Relaxed structures: CePdGa6

In CePdGa6, one Ga atom in 24 (next to 5 Ga) was replaced by Li or Ge. All runs used one cell of 32 atoms, in which the atoms and the lattice relaxed.

Li substituting for Ga (next to 5 Ga) in CePdGa6 (P4/mmm), 1 in 24, spin-polarized, relaxed in PBEsol (GPAW):
{"group": "I4mm", "cell": {"a": 8.578, "c": 15.775}, "sites": [["Ce", "8c", 0.2492, 0.2492, 0.7503], ["Ga", "2a", 0, 0, 0.1854], ["Ga", "2a", 0, 0, 0.6748], ["Ga", "2a", 0, 0, 0.8246], ["Ga", "4b", 0, 0.5, 0.1752], ["Ga", "4b", 0, 0.5, 0.3254], ["Ga", "8d", 0, 0.2419, 0.4098], ["Ga", "8d", 0, 0.2448, 0.0876], ["Ga", "8d", 0, 0.2513, 0.9137], ["Ga", "8d", 0, 0.2514, 0.5851], ["Li", "2a", 0, 0, 0.3282], ["Pd", "8c", 0.2496, 0.2496, 0]]}

Li substituting for Ga (next to 5 Ga) in CePdGa6 (P4/mmm), 1 in 24, spin-polarized, relaxed in r2SCAN (our DFT code) (doubtful):
{"group": "I4mm", "cell": {"a": 8.674, "c": 15.784}, "sites": [["Ce", "8c", 0.2498, 0.2498, 0.7507], ["Ga", "2a", 0, 0, 0.1808], ["Ga", "2a", 0, 0, 0.6744], ["Ga", "2a", 0, 0, 0.8265], ["Ga", "4b", 0, 0.5, 0.1744], ["Ga", "4b", 0, 0.5, 0.326], ["Ga", "8d", 0, 0.2436, 0.4111], ["Ga", "8d", 0, 0.2461, 0.0861], ["Ga", "8d", 0, 0.2516, 0.5851], ["Ga", "8d", 0, 0.2521, 0.9143], ["Li", "2a", 0, 0, 0.328], ["Pd", "8c", 0.2498, 0.2498, 0.5]]}

Ge substituting for Ga (next to 5 Ga) in CePdGa6 (P4/mmm), 1 in 24, spin-polarized, relaxed in PBEsol (GPAW):
{"group": "I4mm", "cell": {"a": 8.672, "c": 15.6}, "sites": [["Ce", "8c", 0.2496, 0.2496, 0.2499], ["Ga", "2a", 0, 0, 0.1723], ["Ga", "2a", 0, 0, 0.6753], ["Ga", "2a", 0, 0, 0.826], ["Ga", "4b", 0, 0.5, 0.1747], ["Ga", "4b", 0, 0.5, 0.3253], ["Ga", "8d", 0, 0.2494, 0.5874], ["Ga", "8d", 0, 0.2495, 0.9131], ["Ga", "8d", 0, 0.252, 0.086], ["Ga", "8d", 0, 0.2524, 0.4142], ["Ge", "2a", 0, 0, 0.3248], ["Pd", "8c", 0.2493, 0.2493, 0.4999]]}

Ge substituting for Ga (next to 5 Ga) in CePdGa6 (P4/mmm), 1 in 24, spin-polarized, relaxed in r2SCAN (our DFT code) (doubtful):
{"group": "I4mm", "cell": {"a": 8.748, "c": 15.638}, "sites": [["Ce", "8c", 0.2499, 0.2499, 0.2499], ["Ga", "2a", 0, 0, 0.1718], ["Ga", "2a", 0, 0, 0.6746], ["Ga", "2a", 0, 0, 0.8268], ["Ga", "4b", 0, 0.5, 0.1735], ["Ga", "4b", 0, 0.5, 0.326], ["Ga", "8d", 0, 0.2491, 0.5868], ["Ga", "8d", 0, 0.2493, 0.9137], ["Ga", "8d", 0, 0.2516, 0.0855], ["Ga", "8d", 0, 0.2531, 0.4149], ["Ge", "2a", 0, 0, 0.3257], ["Pd", "8c", 0.2493, 0.2493, 0.4997]]}
